Relaxed structures: HfTi3Si2Ge2

The amount of Ta in HfTi3Si2Ge2 was varied, by putting it in place of one Ti atom (site 3 of 3) in cells of 32 and 16 atoms. In each cell the atoms and the lattice relaxed.

HfTi3Si2Ge2 (Pm), relaxed in PBE (GPAW):
{"group": "Pm", "cell": {"a": 5.173, "b": 3.683, "c": 7.28, "beta": 110.78}, "sites": [["Ge", "1a", 0.6817, 0, 0.2109], ["Ge", "1b", 0.9085, 0.5, 0.7819], ["Hf", "1a", 0.092, 0, 0.0744], ["Si", "1a", 0.1852, 0, 0.7036], ["Si", "1b", 0.4287, 0.5, 0.3042], ["Ti", "1a", 0.578, 0, 0.5684], ["Ti", "1b", 0.0254, 0.5, 0.4325], ["Ti", "1b", 0.5065, 0.5, 0.9241]]}

Ta substituting for Ti (site 3 of 3) in HfTi3Si2Ge2 (Pm), 8.33% Ta, relaxed in PBE (GPAW):
32
Lattice="3.812 3.6937 -6.194 -1.2686 -3.6931 -7.1536 -5.08 7.3865 -0.9601" pbc="T T T"
Si 0.466 3.705 -11.693
Ti -2.043 3.695 -11.224
Ti -2.031 7.393 -11.23
Ti 0.246 -1.85 -9.854
Ti 0.247 1.849 -9.858
Ti 0.245 5.543 -9.853
Si -2.282 1.84 -9.444
Si -2.294 5.541 -9.446
Ge -3.927 3.677 -9.138
Si 2.8 1.855 -8.48
Ge 1.154 0.016 -8.18
Ge 1.153 3.691 -8.154
Hf -1.445 -0.012 -7.697
Hf -1.454 3.693 -7.702
Hf -1.453 7.388 -7.7
Ti -4.13 1.857 -7.173
Ta -4.138 5.541 -7.166
Ti 0.952 1.837 -6.215
Ti 0.956 5.54 -6.218
Ge -1.671 -1.847 -5.703
Ge -1.63 1.841 -5.72
Ge -1.618 5.541 -5.709
Ge -1.629 9.239 -5.716
Si -3.326 3.684 -5.483
Si -3.327 7.395 -5.484
Si 1.733 3.684 -4.54
Ti -0.764 -0.007 -4.082
Ti -0.776 3.692 -4.077
Ti -3.563 5.537 -3.673
Si -1.026 1.845 -2.298
Ge -2.66 3.697 -1.959
Hf -0.176 0.012 -0.541

Ta substituting for Ti (site 3 of 3) in HfTi3Si2Ge2 (Pm), 16.7% Ta, relaxed in PBE (GPAW):
16
Lattice="-5.0785 -3.7003 -0.9569 5.0785 -3.7003 0.9569 -3.8132 0 6.1892" pbc="T T T"
Ta 2.214 -5.55 0.94
Ti 2.223 -1.85 0.933
Ge -0.391 -5.55 1.439
Ge -0.352 -1.85 1.449
Si -2.068 -3.704 1.668
Ti -4.581 -3.69 2.117
Si 3.01 -3.697 2.625
Ti 0.497 -3.71 3.074
Ti -2.296 -5.55 3.49
Ti -2.306 -1.85 3.484
Si -4.818 -5.55 3.899
Si -4.842 -1.85 3.907
Ge -6.469 -3.719 4.208
Ge -1.391 -3.682 5.164
Hf -3.991 -3.703 5.649
Hf 1.088 -3.698 6.605
